Trigonal Mg3HgZn4Te8 from first principles

The starting structure is that of ZnTe (P6_3mc), with 3/8 of the Zn replaced by Mg and 1/8 of the Zn replaced by Hg in one ordered arrangement.

r2SCAN: meta-GGA DFT (our DFT code), gave the structure
HSE06: hybrid DFT (our DFT code), at the r2SCAN geometry

Computing times, on virtual CPUs of a shared AMD EPYC server
Method | k-points | One run
r2SCAN (our DFT code) | 7×7×1 | 61 s on 2 CPUs
r2SCAN+rVV10 (our DFT code) | 7×7×1 | 43 s on 4 CPUs
PBE0-1/3 (VASP) | 4×4×1 | not given
HSE06 (our DFT code) | 4×4×1 | 2 min on 2 CPUs
One run is the wall time to compute the 16-atom cell from scratch, at fixed geometry with those k-points, plus any analysis of its bands, orbitals and charges, which differs between methods. Semilocal runs correct the energies, forces and stresses of HSE06 (our DFT code) for a coarse k-mesh, and a single run's time leaves them out.

Spin-orbit coupling is left out of the properties listed below, though the crystal holds Hg and Te. For the thermal conductivity, force constants were fitted to randomly displaced supercells, with k-meshes of their own, for the phonons' Boltzmann equation with three-phonon, four-phonon and isotope scattering. The crystal is perfect, ordered and at its 0 K volume, and conduction and scattering by electrons are left out. With r2SCAN or PBEsol, half of about 90 measured crystals came within a fifth and nine in ten within a factor of 2, not counting the softest and most anharmonic, for which no value is given. A random alloy can conduct several times less than an ordered one, and tens of times less if its masses differ widely. A learned potential lacks long-range dipole forces, and is typically 10 to 25% from DFT. The HSE06 k-mesh is coarse, which can put its gap about 0.05 eV off.

Band gap (eV): r2SCAN gives 1.06, HSE06 gives 1.46
Formation energy (eV/atom): r2SCAN gives −0.677
Volume per atom (Å³): r2SCAN gives 31.37
Mean lattice thermal conductivity at 300 K (W/(m K)): r2SCAN gives 3.12

In r2SCAN the gap is direct; the valence edge is mainly Te p; the conduction edge is mainly Zn s, Te s and Hg s. PBE0-1/3 typically makes a semiconductor's gap 1.1 eV too wide. The hybrid PBE0-1/3 in the program VASP disagrees on the band gap, giving 2.64 eV. vdW-DF3-opt1 typically makes a semiconductor's gap 1.2 eV too narrow. VdW-DF3-opt1 in the program Quantum ESPRESSO disagrees on the band gap, giving 0.51 eV.

At 0 K, r2SCAN finds no imaginary vibration at the zone centre, though PBEsol in our DFT code finds a vibration that is very soft or unstable.

The crystal is trigonal (P3m1). Its primitive cell in fractional coordinates:
a, b, c = 4.443, 4.443, 29.366 Å; α, β, γ = 90°, 90°, 120°
Mg 0.6667 0.3333 0.0034
Mg 0 0 0.3718
Mg 0.6667 0.3333 0.7541
Zn 0 0 0.1279
Zn 0.6667 0.3333 0.2468
Zn 0.6667 0.3333 0.4959
Zn 0 0 0.8786
Te 0.6667 0.3333 0.099
Te 0 0 0.2185
Te 0.6667 0.3333 0.3373
Te 0 0 0.4675
Te 0.6667 0.3333 0.5862
Te 0 0 0.7201
Te 0.6667 0.3333 0.8498
Te 0 0 0.969
Hg 0 0 0.6242